Relaxed structures: Pb3ZrNb2O9

Biaxial strain was applied to Pb3ZrNb2O9 in the (001) plane. Positive strain is tensile. The atoms and the rest of the lattice relaxed, so that the only stress is the imposed one.

Pb3ZrNb2O9 (P4/mmm), -2% biaxial strain in the (001) plane, relaxed in r2SCAN (VASP):
{"group": "P4/mmm", "cell": {"a": 4.008, "c": 12.467}, "sites": [["Nb", "2h", 0.5, 0.5, 0.163], ["O", "1c", 0.5, 0.5, 0], ["O", "2e", 0, 0.5, 0.5], ["O", "2h", 0.5, 0.5, 0.3286], ["O", "4i", 0, 0.5, 0.1629], ["Pb", "1a", 0, 0, 0], ["Pb", "2g", 0, 0, 0.3327], ["Zr", "1d", 0.5, 0.5, 0.5]]}

Pb3ZrNb2O9 (P4/mmm), -2% biaxial strain in the (001) plane, relaxed in PBEsol (VASP):
{"group": "P4/mmm", "cell": {"a": 3.99, "c": 12.393}, "sites": [["Nb", "2h", 0.5, 0.5, 0.1632], ["O", "1c", 0.5, 0.5, 0], ["O", "2e", 0, 0.5, 0.5], ["O", "2h", 0.5, 0.5, 0.3284], ["O", "4i", 0, 0.5, 0.1629], ["Pb", "1a", 0, 0, 0], ["Pb", "2g", 0, 0, 0.3332], ["Zr", "1d", 0.5, 0.5, 0.5]]}

Pb3ZrNb2O9 (P4/mmm), -1% biaxial strain in the (001) plane, relaxed in r2SCAN (VASP):
{"group": "P4/mmm", "cell": {"a": 4.049, "c": 12.381}, "sites": [["Nb", "2h", 0.5, 0.5, 0.1631], ["O", "1c", 0.5, 0.5, 0], ["O", "2e", 0, 0.5, 0.5], ["O", "2h", 0.5, 0.5, 0.3286], ["O", "4i", 0, 0.5, 0.1628], ["Pb", "1a", 0, 0, 0], ["Pb", "2g", 0, 0, 0.3328], ["Zr", "1d", 0.5, 0.5, 0.5]]}

Pb3ZrNb2O9 (P4/mmm), -1% biaxial strain in the (001) plane, relaxed in PBEsol (VASP):
{"group": "P4/mmm", "cell": {"a": 4.031, "c": 12.309}, "sites": [["Nb", "2h", 0.5, 0.5, 0.1633], ["O", "1c", 0.5, 0.5, 0], ["O", "2e", 0, 0.5, 0.5], ["O", "2h", 0.5, 0.5, 0.3283], ["O", "4i", 0, 0.5, 0.1628], ["Pb", "1a", 0, 0, 0], ["Pb", "2g", 0, 0, 0.3334], ["Zr", "1d", 0.5, 0.5, 0.5]]}

Pb3ZrNb2O9 (P4/mmm), +1% biaxial strain in the (001) plane, relaxed in r2SCAN (VASP):
{"group": "P4/mmm", "cell": {"a": 4.131, "c": 12.223}, "sites": [["Nb", "2h", 0.5, 0.5, 0.1634], ["O", "1c", 0.5, 0.5, 0], ["O", "2e", 0, 0.5, 0.5], ["O", "2h", 0.5, 0.5, 0.3285], ["O", "4i", 0, 0.5, 0.1627], ["Pb", "1a", 0, 0, 0], ["Pb", "2g", 0, 0, 0.3331], ["Zr", "1d", 0.5, 0.5, 0.5]]}

Pb3ZrNb2O9 (P4/mmm), +1% biaxial strain in the (001) plane, relaxed in PBEsol (VASP):
{"group": "P4/mmm", "cell": {"a": 4.112, "c": 12.157}, "sites": [["Nb", "2h", 0.5, 0.5, 0.1635], ["O", "1c", 0.5, 0.5, 0], ["O", "2e", 0, 0.5, 0.5], ["O", "2h", 0.5, 0.5, 0.3282], ["O", "4i", 0, 0.5, 0.1627], ["Pb", "1a", 0, 0, 0], ["Pb", "2g", 0, 0, 0.3337], ["Zr", "1d", 0.5, 0.5, 0.5]]}

Pb3ZrNb2O9 (P4/mmm), +2% biaxial strain in the (001) plane, relaxed in r2SCAN (VASP):
{"group": "P4/mmm", "cell": {"a": 4.172, "c": 12.151}, "sites": [["Nb", "2h", 0.5, 0.5, 0.1635], ["O", "1c", 0.5, 0.5, 0], ["O", "2e", 0, 0.5, 0.5], ["O", "2h", 0.5, 0.5, 0.3284], ["O", "4i", 0, 0.5, 0.1627], ["Pb", "1a", 0, 0, 0], ["Pb", "2g", 0, 0, 0.3332], ["Zr", "1d", 0.5, 0.5, 0.5]]}

Pb3ZrNb2O9 (P4/mmm), +2% biaxial strain in the (001) plane, relaxed in PBEsol (VASP):
{"group": "P4/mmm", "cell": {"a": 4.153, "c": 12.089}, "sites": [["Nb", "2h", 0.5, 0.5, 0.1637], ["O", "1c", 0.5, 0.5, 0], ["O", "2e", 0, 0.5, 0.5], ["O", "2h", 0.5, 0.5, 0.3282], ["O", "4i", 0, 0.5, 0.1627], ["Pb", "1a", 0, 0, 0], ["Pb", "2g", 0, 0, 0.3337], ["Zr", "1d", 0.5, 0.5, 0.5]]}

Pb3ZrNb2O9 (P4/mmm), +2% biaxial strain in the (001) plane, other dimensions held, relaxed in r2SCAN (VASP):
{"group": "P4/mmm", "cell": {"a": 4.172, "c": 12.3}, "sites": [["Nb", "2h", 0.5, 0.5, 0.1632], ["O", "1c", 0.5, 0.5, 0], ["O", "2e", 0, 0.5, 0.5], ["O", "2h", 0.5, 0.5, 0.3282], ["O", "4i", 0, 0.5, 0.1625], ["Pb", "1a", 0, 0, 0], ["Pb", "2g", 0, 0, 0.333], ["Zr", "1d", 0.5, 0.5, 0.5]]}

Pb3ZrNb2O9 (P4/mmm), +2% biaxial strain in the (001) plane, other dimensions held, relaxed in PBEsol (VASP):
{"group": "P4/mmm", "cell": {"a": 4.153, "c": 12.23}, "sites": [["Nb", "2h", 0.5, 0.5, 0.1634], ["O", "1c", 0.5, 0.5, 0], ["O", "2e", 0, 0.5, 0.5], ["O", "2h", 0.5, 0.5, 0.328], ["O", "4i", 0, 0.5, 0.1625], ["Pb", "1a", 0, 0, 0], ["Pb", "2g", 0, 0, 0.3336], ["Zr", "1d", 0.5, 0.5, 0.5]]}
